Relaxed structures: Ni2MnIn

One point defect at a time was put into Ni2MnIn: Mn-on-Ni antisite; In-on-Ni antisite. The perfect cell has 32 atoms. Its lattice was held, and the atoms relaxed.

A neutral Mn-on-Ni antisite in Ni2MnIn (Fm-3m), 32-atom cell, spin-polarized, relaxed in PBE (VASP):
{"group": "F-43m", "cell": {"a": 12.124}, "sites": [["In", "16e", 0.1226, 0.1226, 0.6226], ["In", "16e", 0.1256, 0.1256, 0.1256], ["Mn", "4d", 0.25, 0.25, 0.75], ["Mn", "16e", 0.1222, 0.1222, 0.8778], ["Mn", "16e", 0.1254, 0.1254, 0.3746], ["Ni", "4a", 0, 0, 0], ["Ni", "4b", 0, 0, 0.5], ["Ni", "4c", 0.25, 0.25, 0.25], ["Ni", "24f", 0, 0, 0.2487], ["Ni", "24g", 0.0029, 0.25, 0.75]]}

A neutral In-on-Ni antisite in Ni2MnIn (Fm-3m), 32-atom cell, spin-polarized, relaxed in PBE (VASP):
{"group": "F-43m", "cell": {"a": 12.124}, "sites": [["In", "4d", 0.25, 0.25, 0.75], ["In", "16e", 0.1183, 0.1183, 0.6183], ["In", "16e", 0.1261, 0.1261, 0.1261], ["Mn", "16e", 0.1196, 0.1196, 0.8804], ["Mn", "16e", 0.1263, 0.1263, 0.3737], ["Ni", "4a", 0, 0, 0], ["Ni", "4b", 0, 0, 0.5], ["Ni", "4c", 0.25, 0.25, 0.25], ["Ni", "24f", 0, 0, 0.2476], ["Ni", "24g", 0.0023, 0.25, 0.75]]}
